Relaxed structures: TaMo2N3

In TaMo2N3 at 9 GPa, every Mo atom was replaced by Ru or W. Each began in the structure of TaMo2N3, and the atoms and the lattice relaxed at 9 GPa within its symmetry.

TaMo2N3 (P-3m1), at 9 GPa, relaxed in PBE (VASP):
{"group": "P-3m1", "cell": {"a": 3.101, "c": 7.313}, "sites": [["Mo", "2d", "1/3", "2/3", 0.3265], ["N", "1b", 0, 0, 0.5], ["N", "2d", "1/3", "2/3", 0.8374], ["Ta", "1a", 0, 0, 0]]}

TaRu2N3 (P-3m1), at 9 GPa, relaxed in r2SCAN (VASP):
{"group": "P-3m1", "cell": {"a": 3.208, "c": 6.574}, "sites": [["N", "1b", 0, 0, 0.5], ["N", "2d", "1/3", "2/3", 0.8286], ["Ru", "2d", "1/3", "2/3", 0.3203], ["Ta", "1a", 0, 0, 0]]}

TaRu2N3 (P-3m1), at 9 GPa, relaxed in PBEsol (GPAW):
{"group": "P-3m1", "cell": {"a": 3.191, "c": 6.48}, "sites": [["N", "1b", 0, 0, 0.5], ["N", "2d", "1/3", "2/3", 0.8232], ["Ru", "2d", "1/3", "2/3", 0.3232], ["Ta", "1a", 0, 0, 0]]}

TaRu2N3 (P-3m1), at 9 GPa, relaxed in PBE (VASP):
{"group": "P-3m1", "cell": {"a": 3.219, "c": 6.566}, "sites": [["N", "1b", 0, 0, 0.5], ["N", "2d", "1/3", "2/3", 0.8257], ["Ru", "2d", "1/3", "2/3", 0.322], ["Ta", "1a", 0, 0, 0]]}

TaW2N3 (P-3m1), at 9 GPa, relaxed in r2SCAN (VASP):
{"group": "P-3m1", "cell": {"a": 3.104, "c": 7.312}, "sites": [["N", "1b", 0, 0, 0.5], ["N", "2d", "1/3", "2/3", 0.8365], ["Ta", "1a", 0, 0, 0], ["W", "2d", "1/3", "2/3", 0.3221]]}

TaW2N3 (P-3m1), at 9 GPa, relaxed in PBEsol (GPAW):
{"group": "P-3m1", "cell": {"a": 3.071, "c": 7.311}, "sites": [["N", "1b", 0, 0, 0.5], ["N", "2d", "1/3", "2/3", 0.8334], ["Ta", "1a", 0, 0, 0], ["W", "2d", "1/3", "2/3", 0.3259]]}

TaW2N3 (P-3m1), at 9 GPa, relaxed in PBE (VASP):
{"group": "P-3m1", "cell": {"a": 3.106, "c": 7.34}, "sites": [["N", "1b", 0, 0, 0.5], ["N", "2d", "1/3", "2/3", 0.8348], ["Ta", "1a", 0, 0, 0], ["W", "2d", "1/3", "2/3", 0.3247]]}
